Computed properties of ZrSn2Te6 (P-31c)

This crystal was built from ZrSn2S6 (P-31m; itself made from SnS2 by substitution) by rearranging the Zr and Sn atoms into a pattern of space group P-31c, then replacing S by Te.

How was it computed?
VASP relaxed the cell in r2SCAN+D3(BJ), with PBE PAW potentials (Zr_sv, Sn_d, Te), a 450 eV cutoff, Gaussian smearing of 0.1 eV. That geometry also served for MVS (VASP). A copy was also relaxed with rev-vdW-DF2 (VASP).

Computing times, on virtual CPUs of a shared AMD EPYC server
Method | k-points | One run
r2SCAN+D3(BJ) (VASP) | 6×6×3 | not given
r2SCAN+D3(BJ) (GPAW) | 6×6×3 | 21 min on 8 CPUs
rev-vdW-DF2 (VASP) | 6×6×3 | not given
r2SCAN+rVV10 (VASP) | 6×6×3 | not given
MVS (VASP) | 6×6×3 | not given
HSE06+D3(BJ) (VASP) | 3×3×2 | not given
HSEsol (VASP) | 3×3×2 | not given
One run is the wall time to compute the 18-atom cell from scratch, at fixed geometry with those k-points, plus any analysis of its bands, orbitals and charges, which differs between methods.

MVS is the meta-GGA “made very simple”, a forerunner of SCAN. The density of states is a broadened average over interpolated bands, and can be 20% or more from the value at the Fermi level itself.

Where are the atoms?
data_ZrSn2Te6
_symmetry_space_group_name_H-M 'P-31c'
_symmetry_Int_Tables_number 163
_cell_length_a 7.262
_cell_length_b 7.262
_cell_length_c 12.604
_cell_angle_alpha 90
_cell_angle_beta 90
_cell_angle_gamma 120
loop_
_atom_site_label
_atom_site_fract_x
_atom_site_fract_y
_atom_site_fract_z
Te1 0.0068 0.3427 0.3846
Zr1 0.3333 0.6667 0.25
Sn1 0.6667 0.3333 0.25
Sn2 0 0 0.25

What does the calculation predict?
Property | Method and value
Formation energy (eV/atom) | r2SCAN+D3(BJ) gives −0.386, rev-vdW-DF2 gives −0.320
Volume per atom (Å³) | r2SCAN+D3(BJ) gives 31.98, rev-vdW-DF2 gives 31.60
Density of states within 0.4 eV of E_F (states/eV per atom) | r2SCAN+D3(BJ) gives 0.60, rev-vdW-DF2 gives 0.73, MVS gives 0.43

It has no band gap in r2SCAN+D3(BJ), and the states at the Fermi level are mainly Te p.